Relaxed structures from a DFT study of Sb on Ta's site in SrBi2Ta2O9 (Cmc21)

They can include metastable forms and reference structures, such as a clean host or a free molecule. Learned potentials proposed many of the starting structures, and made any amorphous part.

A periodic cell (Bi16O72SbSr8Ta15), relaxed in r2SCAN:
112
Lattice="0 0 -11.1166 0 11.1055 -5.5583 12.5713 -2.7764 0" pbc="T T T"
O 10.482 8.407 -15.515
O 1.705 8.379 -15.403
O 6.295 8.424 -15.114
O 8.622 4.547 -14.108
O 0.002 6.694 -14.083
O 3.952 7.323 -14.107
Ta 10.469 4.177 -14.011
Ta 2.105 6.955 -14.016
Sr 0.001 9.709 -13.986
Bi 5.032 3.979 -13.526
Bi 7.537 6.765 -13.528
Bi 5.024 9.551 -13.526
O 10.455 2.688 -12.746
O 2.123 5.463 -12.744
O 10.481 8.247 -12.749
O 1.702 2.72 -12.616
O 10.875 5.493 -12.621
O 1.702 8.265 -12.62
O 6.294 2.681 -12.324
O 6.269 5.459 -12.332
O 6.3 8.239 -12.335
O 8.627 1.002 -11.324
O 3.947 3.776 -11.319
O 0.004 4.407 -11.302
O 8.625 6.553 -11.337
O 3.957 9.329 -11.328
Ta 2.109 9.722 -11.25
O 0.001 9.951 -11.299
Sr 12.569 -1.4 -11.225
Ta 10.472 1.378 -11.233
Ta 2.104 4.16 -11.237
Sr 0.006 6.939 -11.204
Ta 10.473 6.93 -11.235
Bi 7.522 -1.215 -10.768
Bi 5.027 7.127 -10.753
Bi 4.995 1.559 -10.71
Bi 7.523 4.337 -10.749
O 2.153 0.093 -9.97
O 10.465 2.848 -9.957
O 2.118 5.638 -9.964
O 10.455 8.405 -9.963
O 10.886 0.04 -9.842
O 1.688 2.834 -9.83
O 10.868 5.601 -9.845
O 1.714 8.393 -9.848
O 6.269 0.089 -9.552
O 6.264 5.646 -9.553
O 6.303 8.422 -9.552
O 6.281 2.863 -9.538
Ta 10.454 -1.367 -8.455
O 8.627 -1.022 -8.526
O 0.065 1.113 -8.527
Sb 2.055 1.409 -8.477
O 3.957 1.753 -8.532
Ta 10.468 4.185 -8.452
O 8.619 4.543 -8.543
O 0.006 6.712 -8.523
Ta 2.107 6.964 -8.456
O 3.957 7.329 -8.547
Sr 12.566 1.418 -8.431
Sr 0.008 9.726 -8.436
Bi 7.529 1.226 -7.969
Bi 5.004 3.976 -7.965
Bi 7.533 6.756 -7.97
Bi 5.027 9.538 -7.973
O 2.134 -0.088 -7.198
O 10.463 2.692 -7.192
O 2.123 5.48 -7.185
O 10.459 8.247 -7.185
O 10.893 -0.059 -7.07
O 1.666 2.723 -7.063
O 10.874 5.499 -7.061
O 1.708 8.284 -7.06
O 6.271 -0.089 -6.773
O 6.294 2.683 -6.773
O 6.263 5.458 -6.77
O 6.301 8.238 -6.772
O 8.628 1.002 -5.783
O 3.947 3.773 -5.776
O 8.626 6.562 -5.765
O 3.952 9.331 -5.779
Ta 10.476 1.379 -5.676
Ta 2.099 4.146 -5.684
O 0 4.413 -5.743
Sr 0.008 6.936 -5.653
Ta 10.474 6.931 -5.672
Ta 2.106 9.713 -5.673
O 0.007 9.959 -5.742
Sr 0.002 1.373 -5.647
Bi 7.541 -1.208 -5.191
Bi 5.026 1.56 -5.194
Bi 7.536 4.346 -5.19
Bi 5.027 7.118 -5.19
O 2.116 0.08 -4.403
O 10.453 2.849 -4.404
O 2.118 5.623 -4.405
O 10.874 0.046 -4.291
O 1.699 2.829 -4.282
O 10.874 5.597 -4.288
O 6.273 0.096 -3.995
O 6.299 2.868 -3.996
O 6.266 5.644 -3.992
O 8.623 -1.003 -2.991
O 0.001 1.144 -2.963
O 3.952 1.771 -2.991
Ta 10.47 -1.374 -2.895
Ta 2.103 1.404 -2.897
Sr 0.002 4.173 -2.876
Bi 7.534 1.217 -2.403
O 2.117 -0.083 -1.63
O 10.875 -0.055 -1.504
O 6.273 -0.104 -1.218

A periodic cell (Bi16O72SbSr8Ta15, charge +2), relaxed in r2SCAN:
112
Lattice="0 0 -11.1166 0 11.1055 -5.5583 12.5713 -2.7764 0" pbc="T T T"
O 10.44 8.355 -15.452
O 1.699 8.408 -15.387
O 6.293 8.421 -15.105
O 8.627 4.478 -14.087
O 0.009 6.71 -14.119
Ta 2.091 7.006 -14.067
O 3.956 7.294 -14.119
Ta 10.48 4.137 -13.989
Sr 12.494 6.858 -13.99
Bi 5.076 4.046 -13.595
Bi 7.562 6.772 -13.501
Bi 5.008 9.498 -13.512
O 2.069 5.444 -12.825
O 10.624 2.688 -12.656
O 10.454 8.245 -12.702
O 1.741 2.692 -12.565
O 10.867 5.477 -12.606
O 1.717 8.233 -12.602
O 6.339 2.701 -12.406
O 6.295 5.455 -12.329
O 6.312 8.23 -12.318
O 3.996 3.809 -11.419
O 0.048 9.976 -11.364
Sr 12.543 -1.402 -11.253
O 8.604 1.082 -11.28
Ta 2.166 4.262 -11.348
O 8.637 6.534 -11.293
O 3.956 9.242 -11.253
Ta 10.427 1.34 -11.191
Sr 12.562 4.108 -11.188
Ta 10.478 6.908 -11.215
Ta 2.105 9.669 -11.18
O 0.151 4.223 -11.067
Bi 5.058 1.595 -10.984
Bi 7.456 -1.208 -10.774
Bi 7.536 4.337 -10.736
Bi 5.018 7.136 -10.731
O 2.226 5.716 -10.041
O 2.148 0.115 -9.946
O 10.529 2.804 -9.908
O 10.493 8.358 -9.903
O 10.815 -0.02 -9.818
O 10.928 5.576 -9.845
O 1.687 8.392 -9.802
O 2.051 2.893 -9.695
O 6.174 0.115 -9.574
O 6.205 2.86 -9.583
O 6.296 5.643 -9.505
O 6.316 8.423 -9.543
O 3.387 2.373 -9.091
O 0.019 1.07 -8.557
O 8.643 4.53 -8.556
O 8.532 -1.07 -8.476
O 0.045 6.672 -8.502
O 3.967 7.334 -8.512
Ta 10.341 -1.39 -8.428
Sb 1.903 1.236 -8.36
Sr 12.532 1.387 -8.397
Ta 10.484 4.178 -8.442
Ta 2.109 6.926 -8.439
Sr 0.002 9.738 -8.401
Bi 7.444 1.265 -8.033
Bi 5.077 4.189 -7.995
Bi 7.593 6.823 -7.961
Bi 5.032 9.534 -8.009
O 2.433 -0.169 -7.211
O 2.131 5.383 -7.249
O 10.85 -0.081 -7.062
O 10.489 2.712 -7.14
O 10.886 5.505 -7.065
O 10.452 8.269 -7.128
O 1.633 2.587 -6.999
O 1.728 8.253 -7.022
O 6.212 2.689 -6.855
O 6.218 -0.071 -6.79
O 6.317 5.511 -6.758
O 6.329 8.281 -6.763
O 8.589 1.022 -5.775
O 3.941 3.773 -5.767
O 8.626 6.545 -5.774
O 3.958 9.333 -5.752
Ta 10.431 1.358 -5.676
Ta 2.097 4.137 -5.672
Sr 12.554 4.131 -5.659
O 0.004 4.363 -5.73
Ta 10.478 6.92 -5.651
O 12.566 7.178 -5.711
Ta 2.12 9.714 -5.692
Sr 12.502 -1.395 -5.551
Bi 7.515 -1.196 -5.244
Bi 5.009 1.597 -5.194
Bi 7.602 4.371 -5.177
Bi 5.042 7.122 -5.195
O 2.122 5.644 -4.457
O 2.105 0.08 -4.403
O 10.829 0.021 -4.281
O 10.452 2.781 -4.34
O 10.837 5.55 -4.282
O 1.718 2.836 -4.244
O 6.26 0.095 -4.011
O 6.334 2.858 -4.027
O 6.308 5.647 -3.987
O 8.6 -1.028 -2.973
O 3.969 1.762 -2.968
O 12.567 -1.604 -2.917
Ta 10.441 -1.381 -2.872
Ta 2.12 1.415 -2.887
Sr 12.544 1.377 -2.904
Bi 7.543 1.211 -2.512
O 2.109 -0.095 -1.621
O 10.856 -0.034 -1.484
O 6.27 -0.049 -1.246

A periodic cell (Bi16O72SbSr8Ta15, charge -2), relaxed in r2SCAN:
112
Lattice="0 0 -11.1166 0 11.1055 -5.5583 12.5713 -2.7764 0" pbc="T T T"
O 10.311 8.462 -15.58
O 1.729 8.448 -15.339
O 6.28 8.416 -15.101
O 12.53 3.918 -14.105
O 8.616 4.614 -14.053
Ta 10.458 4.185 -13.989
Ta 2.105 6.938 -13.981
O 3.95 7.33 -14.035
Sr 0.031 9.693 -13.92
Bi 5.089 4.006 -13.54
Bi 7.565 6.773 -13.52
Bi 4.994 9.508 -13.487
O 2.293 10.507 -12.928
O 10.415 2.662 -12.783
O 2.106 5.37 -12.817
O 10.363 8.203 -12.766
O 1.741 2.648 -12.57
O 10.874 5.474 -12.571
O 1.654 8.078 -12.489
O 6.367 2.721 -12.352
O 6.294 5.468 -12.328
O 6.307 8.23 -12.301
O 8.623 0.989 -11.353
O 12.533 1.637 -11.334
O 3.983 3.813 -11.283
O 8.624 6.582 -11.316
O 12.568 7.219 -11.322
Ta 10.48 1.385 -11.208
Ta 2.135 4.148 -11.225
Ta 10.479 6.94 -11.213
O 3.991 9.243 -11.209
Ta 2.139 9.685 -11.243
Sr 0.024 1.403 -11.131
Sr 12.547 4.139 -11.143
Bi 7.601 4.359 -10.766
Bi 7.563 -1.218 -10.703
Bi 5.058 1.587 -10.698
Bi 5.043 7.116 -10.724
O 2.241 0.204 -10.22
O 10.413 2.894 -9.993
O 2.103 5.678 -10.005
O 10.465 8.445 -9.988
O 10.833 0.099 -9.801
O 1.652 2.931 -9.818
O 10.86 5.632 -9.807
O 1.643 8.39 -9.788
O 6.274 0.088 -9.555
O 6.409 2.903 -9.585
O 6.325 5.655 -9.55
O 6.32 8.417 -9.527
O 12.399 -1.734 -8.596
O 8.58 -0.983 -8.553
O 4.218 1.88 -8.616
O 12.528 3.895 -8.521
O 8.626 4.576 -8.52
Ta 2.095 6.97 -8.452
O 3.946 7.311 -8.533
Ta 10.473 -1.384 -8.411
Sb 2.24 1.397 -8.432
Sr 12.563 1.401 -8.386
Ta 10.471 4.183 -8.414
Sr 12.568 6.952 -8.397
Bi 7.568 1.173 -7.954
Bi 5.08 3.958 -8.016
Bi 7.573 6.772 -7.967
Bi 5.049 9.551 -7.967
O 10.395 2.648 -7.219
O 2.077 5.501 -7.178
O 10.468 8.195 -7.23
O 10.857 -0.077 -7.016
O 10.881 5.468 -7.02
O 1.655 8.256 -7.045
O 1.498 2.885 -6.938
O 6.261 -0.094 -6.757
O 6.363 2.722 -6.756
O 6.298 8.218 -6.769
O 6.3 5.488 -6.744
O 8.606 0.971 -5.766
O 3.953 3.78 -5.793
O 8.629 6.545 -5.778
O 3.956 9.281 -5.807
Ta 2.115 4.162 -5.666
O 12.568 7.213 -5.715
Ta 2.119 9.714 -5.675
Sr 0.001 1.414 -5.601
Ta 10.465 1.41 -5.635
O 12.473 1.725 -5.626
Sr 0.025 6.966 -5.6
Ta 10.468 6.958 -5.641
Bi 7.548 -1.207 -5.189
Bi 5.064 1.574 -5.2
Bi 7.558 4.353 -5.21
Bi 5.05 7.112 -5.22
O 2.14 0.174 -4.549
O 10.312 2.922 -4.426
O 2.094 5.715 -4.429
O 10.842 0.082 -4.238
O 1.711 2.898 -4.213
O 10.864 5.649 -4.245
O 6.279 0.095 -3.998
O 6.317 2.884 -4.004
O 6.277 5.639 -3.977
O 8.625 -1.031 -2.972
O 0.01 1.147 -2.988
O 3.97 1.75 -3.014
Ta 10.475 -1.374 -2.87
Ta 2.122 1.387 -2.906
Sr 0.014 4.17 -2.837
Bi 7.579 1.2 -2.386
O 2.131 -0.185 -1.776
O 10.876 -0.097 -1.465
O 6.305 -0.117 -1.235

A periodic cell (Bi16O72SbSr8Ta15, charge -1, atomic moments summing to 0.9 μB), relaxed in r2SCAN:
112
Lattice="0 0 -11.1166 0 11.1055 -5.5583 12.5713 -2.7764 0" pbc="T T T"
O 10.43 8.439 -15.545
O 1.719 8.424 -15.363
O 6.292 8.422 -15.104
O 12.553 3.921 -14.094
O 8.619 4.58 -14.071
O 3.953 7.328 -14.068
Ta 10.464 4.178 -13.993
Ta 2.108 6.951 -13.999
Sr 0.008 9.697 -13.943
Bi 5.061 3.986 -13.525
Bi 7.549 6.769 -13.518
Bi 5.018 9.537 -13.506
O 10.426 2.665 -12.773
O 2.115 5.423 -12.785
O 10.437 8.218 -12.765
O 1.724 2.683 -12.589
O 10.873 5.478 -12.589
O 1.681 8.189 -12.56
O 6.327 2.696 -12.326
O 6.281 5.462 -12.325
O 6.304 8.239 -12.314
O 8.631 0.991 -11.332
O 12.552 1.644 -11.335
O 3.966 3.791 -11.284
O 8.625 6.57 -11.321
O 12.568 7.189 -11.294
O 3.966 9.299 -11.285
Sr 0.012 1.384 -11.178
Ta 10.486 1.384 -11.217
Ta 2.122 4.157 -11.233
Sr -0.001 6.932 -11.17
Ta 10.476 6.936 -11.218
Ta 2.117 9.708 -11.236
Bi 7.548 -1.217 -10.737
Bi 5.022 1.57 -10.693
Bi 7.56 4.347 -10.748
Bi 5.034 7.121 -10.734
O 2.177 0.174 -10.143
O 10.44 2.877 -9.979
O 2.112 5.674 -9.999
O 10.455 8.433 -9.979
O 10.873 0.07 -9.819
O 1.637 2.918 -9.821
O 10.859 5.619 -9.819
O 1.685 8.4 -9.812
O 6.283 0.085 -9.545
O 6.342 2.88 -9.548
O 6.296 5.653 -9.549
O 6.307 8.423 -9.537
O 12.553 -1.692 -8.544
O 8.626 -1.003 -8.535
Sb 2.13 1.408 -8.459
O 4.112 1.81 -8.538
O 12.556 3.917 -8.523
O 8.621 4.556 -8.527
Ta 2.103 6.961 -8.454
O 3.953 7.319 -8.535
Ta 10.477 -1.372 -8.431
Sr 12.562 1.413 -8.39
Ta 10.47 4.182 -8.431
Sr 0.002 9.725 -8.409
Bi 7.554 1.207 -7.951
Bi 5.041 3.969 -7.977
Bi 7.551 6.765 -7.961
Bi 5.038 9.546 -7.962
O 2.162 -0.309 -7.294
O 10.429 2.662 -7.21
O 2.099 5.469 -7.195
O 10.464 8.214 -7.212
O 10.878 -0.072 -7.036
O 1.596 2.772 -6.991
O 10.873 5.477 -7.034
O 1.681 8.256 -7.049
O 6.275 -0.092 -6.759
O 6.338 2.706 -6.753
O 6.299 8.227 -6.765
O 6.289 5.476 -6.743
O 8.622 0.987 -5.773
O 3.954 3.788 -5.77
O 8.63 6.564 -5.763
O 3.957 9.308 -5.788
Ta 10.474 1.394 -5.652
O 12.531 1.671 -5.695
Ta 2.11 4.151 -5.668
Ta 10.477 6.941 -5.653
Ta 2.112 9.705 -5.679
O 0.002 9.962 -5.74
Sr 12.565 -1.386 -5.609
Sr 0.016 6.947 -5.617
Bi 7.547 -1.21 -5.181
Bi 5.052 1.566 -5.19
Bi 7.551 4.351 -5.191
Bi 5.042 7.11 -5.195
O 2.13 0.137 -4.479
O 10.391 2.892 -4.421
O 2.106 5.68 -4.428
O 10.857 0.068 -4.258
O 10.866 5.623 -4.262
O 1.704 2.87 -4.241
O 6.282 0.1 -3.992
O 6.311 2.879 -3.991
O 6.274 5.642 -3.976
O 8.623 -1.019 -2.97
O 0.008 1.145 -2.973
O 3.962 1.761 -2.998
Ta 10.472 -1.374 -2.876
Ta 2.114 1.393 -2.896
Sr 0.01 4.174 -2.848
Bi 7.557 1.211 -2.381
O 2.129 -0.149 -1.72
O 10.876 -0.079 -1.481
O 6.296 -0.118 -1.219

A periodic cell (Bi16O72SbSr8Ta15, charge +1, atomic moments summing to 0.9 μB), relaxed in r2SCAN:
112
Lattice="0 0 -11.1166 0 11.1055 -5.5583 12.5713 -2.7764 0" pbc="T T T"
O 10.468 8.39 -15.493
O 1.71 8.389 -15.399
O 6.282 8.425 -15.104
O 8.613 4.532 -14.115
O 0.004 6.695 -14.096
O 3.951 7.334 -14.107
Ta 10.468 4.175 -14.015
Sr 12.559 6.93 -13.995
Ta 2.095 6.958 -14.018
Bi 5.011 3.965 -13.504
Bi 7.513 6.774 -13.524
Bi 5.005 9.544 -13.516
O 2.123 5.46 -12.756
O 10.462 2.712 -12.722
O 10.475 8.271 -12.725
O 1.703 2.721 -12.621
O 10.866 5.507 -12.635
O 1.699 8.269 -12.624
O 6.296 2.675 -12.306
O 6.258 5.457 -12.32
O 6.281 8.232 -12.329
O 8.622 1.003 -11.33
O 3.943 3.766 -11.332
O 0.008 4.407 -11.297
O 8.614 6.548 -11.322
O 3.951 9.314 -11.332
Ta 2.096 9.73 -11.255
O 0.005 9.957 -11.306
Sr 12.56 -1.391 -11.235
Ta 10.467 1.378 -11.235
Ta 2.095 4.165 -11.24
Sr 12.569 4.165 -11.212
Ta 10.464 6.929 -11.237
Bi 7.503 -1.23 -10.768
Bi 5 1.541 -10.759
Bi 7.517 4.351 -10.754
Bi 4.985 7.133 -10.748
O 2.197 0.119 -9.97
O 2.131 5.654 -9.977
O 10.876 0.027 -9.853
O 10.465 2.831 -9.934
O 10.869 5.592 -9.858
O 1.708 8.406 -9.853
O 10.459 8.386 -9.94
O 1.686 2.844 -9.827
O 6.26 0.093 -9.55
O 6.271 2.861 -9.533
O 6.206 5.604 -9.523
O 6.294 8.396 -9.55
O 8.613 4.549 -8.554
Ta 10.451 -1.367 -8.458
O 8.618 -1.022 -8.515
O 0.058 1.105 -8.535
Sb 2.033 1.423 -8.478
Sr 12.547 1.429 -8.452
O 3.948 1.845 -8.502
Ta 10.46 4.192 -8.456
O 0.004 6.722 -8.53
Ta 2.089 6.978 -8.462
O 3.948 7.346 -8.545
Sr 0.002 9.737 -8.441
Bi 7.561 1.171 -7.961
Bi 7.517 6.757 -7.974
Bi 4.997 9.513 -7.956
Bi 5.075 3.907 -7.922
O 2.156 -0.075 -7.208
O 10.473 2.716 -7.167
O 2.102 5.488 -7.204
O 10.482 8.274 -7.162
O 10.898 -0.042 -7.084
O 1.64 2.731 -7.067
O 10.873 5.521 -7.075
O 1.702 8.293 -7.059
O 6.27 -0.106 -6.761
O 6.328 2.642 -6.753
O 6.248 5.422 -6.783
O 6.293 8.22 -6.766
O 3.952 3.801 -5.907
O 8.627 0.985 -5.791
O 8.612 6.568 -5.784
O 3.95 9.322 -5.785
Ta 10.464 1.375 -5.682
Ta 2.067 4.164 -5.705
O 0.014 4.418 -5.731
Ta 10.459 6.931 -5.677
Sr -0.001 6.95 -5.664
Ta 2.098 9.722 -5.669
O 0.014 9.967 -5.72
Sr 12.567 -1.404 -5.649
Bi 7.535 -1.246 -5.184
Bi 5.045 1.507 -5.168
Bi 4.992 7.128 -5.161
Bi 7.547 4.327 -5.134
O 2.127 0.092 -4.412
O 10.447 2.828 -4.385
O 2.145 5.636 -4.424
O 10.875 0.037 -4.305
O 1.759 2.846 -4.292
O 10.861 5.587 -4.302
O 6.275 0.074 -3.993
O 6.292 2.858 -3.987
O 6.256 5.645 -3.993
O 8.619 -1.01 -2.988
O 0.012 1.166 -2.98
O 3.969 1.761 -2.966
Ta 10.47 -1.368 -2.899
Ta 2.111 1.405 -2.894
Sr 0.004 4.168 -2.881
Bi 7.54 1.197 -2.393
O 2.114 -0.081 -1.632
O 10.873 -0.036 -1.519
O 6.257 -0.104 -1.207

A periodic cell (Bi16O72SbSr8Ta15, charge +2), relaxed in HSE06:
112
Lattice="0 0 -11.1166 0 11.1055 -5.5583 12.5713 -2.7764 0" pbc="T T T"
O 10.465 8.334 -15.448
O 1.68 8.389 -15.413
O 6.249 8.47 -15.108
O 8.66 4.475 -14.11
O 0.008 6.71 -14.128
Ta 2.07 7.011 -14.076
O 3.925 7.292 -14.142
Ta 10.501 4.134 -13.996
Sr 12.49 6.861 -14.005
Bi 5.08 4.053 -13.54
Bi 7.561 6.771 -13.428
Bi 5.002 9.49 -13.442
O 2.06 5.465 -12.811
O 10.64 2.702 -12.656
O 10.471 8.262 -12.695
O 1.724 2.704 -12.593
O 10.877 5.488 -12.629
O 1.702 8.242 -12.627
O 6.298 2.655 -12.427
O 6.334 5.417 -12.334
O 6.273 8.188 -12.319
O 3.968 3.804 -11.45
Ta 2.145 4.272 -11.356
O 0.049 9.973 -11.376
Sr 12.548 -1.405 -11.265
O 8.646 1.079 -11.304
O 8.665 6.556 -11.305
O 3.924 9.227 -11.279
Ta 10.453 1.34 -11.201
Sr 12.558 4.11 -11.201
Ta 10.497 6.913 -11.221
Ta 2.082 9.667 -11.18
O 0.154 4.229 -11.095
Bi 5.073 1.622 -10.945
Bi 7.449 -1.191 -10.712
Bi 7.542 4.358 -10.67
Bi 5.006 7.152 -10.661
O 2.207 5.693 -10.028
O 2.119 0.077 -9.921
O 10.552 2.787 -9.905
O 10.936 5.567 -9.868
O 10.52 8.343 -9.898
O 10.839 -0.032 -9.844
O 1.669 8.378 -9.825
O 2.052 2.869 -9.719
O 6.227 0.164 -9.579
O 6.19 2.912 -9.613
O 6.323 5.675 -9.498
O 6.272 8.47 -9.548
O 3.327 2.376 -9.112
O 0.014 1.064 -8.555
O 8.676 4.523 -8.571
O 8.571 -1.079 -8.501
O 0.045 6.673 -8.517
O 3.932 7.349 -8.533
Ta 10.369 -1.392 -8.437
Sb 1.892 1.228 -8.356
Sr 12.539 1.391 -8.412
Ta 10.504 4.174 -8.447
Ta 2.086 6.924 -8.438
Sr 0 9.742 -8.413
Bi 7.432 1.237 -7.975
Bi 5.081 4.167 -7.945
Bi 7.585 6.806 -7.893
Bi 5.027 9.515 -7.944
O 2.403 -0.149 -7.182
O 2.109 5.409 -7.235
O 10.861 -0.067 -7.088
O 10.511 2.728 -7.135
O 10.9 5.514 -7.088
O 10.476 8.288 -7.122
O 1.621 2.597 -7.018
O 1.709 8.263 -7.045
O 6.145 2.62 -6.895
O 6.258 -0.129 -6.785
O 6.346 5.461 -6.76
O 6.299 8.243 -6.764
O 8.624 1.024 -5.793
O 3.911 3.773 -5.794
O 8.656 6.552 -5.792
O 3.921 9.33 -5.774
Ta 10.452 1.358 -5.683
Ta 2.077 4.135 -5.675
Sr 12.551 4.123 -5.671
O 0.005 4.362 -5.748
Ta 10.499 6.922 -5.658
O 12.567 7.177 -5.726
Ta 2.098 9.717 -5.697
Sr 12.503 -1.4 -5.568
Bi 7.515 -1.181 -5.177
Bi 5.006 1.621 -5.145
Bi 7.609 4.392 -5.103
Bi 5.04 7.135 -5.127
O 2.09 0.052 -4.386
O 2.099 5.618 -4.443
O 10.849 0.011 -4.304
O 1.701 2.823 -4.268
O 10.479 2.767 -4.339
O 10.852 5.541 -4.305
O 6.3 0.143 -4.008
O 6.299 2.911 -4.042
O 6.343 5.696 -3.982
O 8.637 -1.025 -2.993
O 3.934 1.769 -3.002
Ta 10.468 -1.382 -2.879
O -0.001 1.17 -2.933
Ta 2.099 1.417 -2.89
Sr 12.546 1.38 -2.919
Bi 7.552 1.189 -2.465
O 2.091 -0.075 -1.607
O 10.88 -0.027 -1.508
O 6.298 -0.076 -1.242

A periodic cell (Bi16O72SbSr8Ta15), relaxed in HSE06:
112
Lattice="0 0 -11.1166 0 11.1055 -5.5583 12.5713 -2.7764 0" pbc="T T T"
O 10.504 8.39 -15.507
O 1.688 8.368 -15.427
O 6.252 8.474 -15.124
O 8.655 4.547 -14.129
O 0.002 6.693 -14.099
O 3.919 7.321 -14.13
Ta 10.491 4.176 -14.017
Ta 2.083 6.952 -14.022
Sr 0.001 9.713 -14.001
Bi 5.031 3.963 -13.461
Bi 7.537 6.75 -13.462
Bi 5.026 9.533 -13.459
O 10.478 2.707 -12.738
O 2.101 5.483 -12.737
O 10.503 8.267 -12.744
O 1.685 2.73 -12.641
O 10.892 5.503 -12.646
O 1.687 8.275 -12.645
O 6.256 2.634 -12.334
O 6.312 5.408 -12.339
O 6.259 8.187 -12.342
O 8.658 6.555 -11.359
O 8.658 1.002 -11.344
O 3.916 3.776 -11.339
O 0.003 4.406 -11.315
O 3.925 9.326 -11.348
Ta 2.087 9.722 -11.255
O 0.003 9.951 -11.313
Sr 12.566 -1.404 -11.241
Ta 10.492 1.379 -11.238
Ta 2.083 4.162 -11.243
Sr 0.008 6.936 -11.22
Ta 10.494 6.931 -11.241
Bi 7.514 -1.199 -10.708
Bi 7.521 4.349 -10.685
Bi 5.027 7.142 -10.688
Bi 4.988 1.574 -10.642
O 2.131 0.069 -9.964
O 10.486 2.83 -9.952
O 2.095 5.617 -9.956
O 10.478 8.386 -9.957
O 10.9 0.029 -9.866
O 1.674 2.823 -9.859
O 10.886 5.591 -9.87
O 1.697 8.38 -9.872
O 6.304 0.135 -9.557
O 6.308 5.697 -9.562
O 6.262 8.472 -9.56
O 6.239 2.911 -9.544
O 3.934 1.764 -8.553
O 8.652 4.544 -8.566
O 3.924 7.33 -8.569
Ta 10.471 -1.366 -8.461
O 8.658 -1.023 -8.546
O 0.065 1.112 -8.539
Sb 2.042 1.409 -8.484
Ta 10.489 4.184 -8.458
O 0.006 6.711 -8.539
Ta 2.085 6.963 -8.462
Sr 0.009 9.729 -8.451
Sr 12.566 1.421 -8.445
Bi 7.525 1.211 -7.902
Bi 5.003 3.964 -7.897
Bi 7.533 6.741 -7.906
Bi 5.025 9.521 -7.91
O 2.115 -0.072 -7.183
O 10.485 2.712 -7.184
O 2.1 5.499 -7.178
O 10.483 8.267 -7.178
O 10.906 -0.049 -7.095
O 1.655 2.74 -7.082
O 10.89 5.511 -7.086
O 1.691 8.292 -7.084
O 6.31 -0.14 -6.778
O 6.254 2.634 -6.778
O 6.307 5.411 -6.776
O 6.26 8.189 -6.78
O 8.659 1.002 -5.806
O 3.917 3.775 -5.79
O 0 4.413 -5.758
O 8.659 6.563 -5.784
O 3.921 9.33 -5.799
O 0.008 9.959 -5.756
Sr 0.003 1.37 -5.666
Ta 10.496 1.379 -5.681
Ta 2.078 4.147 -5.688
Sr 0.008 6.931 -5.668
Ta 10.494 6.931 -5.677
Ta 2.085 9.712 -5.678
Bi 7.543 -1.192 -5.122
Bi 5.025 1.576 -5.126
Bi 7.536 4.361 -5.126
Bi 5.025 7.13 -5.125
O 2.095 0.061 -4.396
O 10.475 2.83 -4.398
O 2.096 5.606 -4.4
O 10.892 0.036 -4.315
O 1.682 2.82 -4.305
O 10.892 5.588 -4.311
O 6.314 0.147 -4.001
O 6.257 2.919 -4.003
O 6.308 5.695 -3.999
O 8.656 -1.004 -3.014
O 0.001 1.143 -2.979
O 3.919 1.772 -3.012
Ta 10.491 -1.375 -2.901
Ta 2.082 1.402 -2.902
Sr 0.003 4.177 -2.89
Bi 7.533 1.206 -2.337
O 2.095 -0.063 -1.622
O 10.892 -0.044 -1.529
O 6.317 -0.158 -1.227
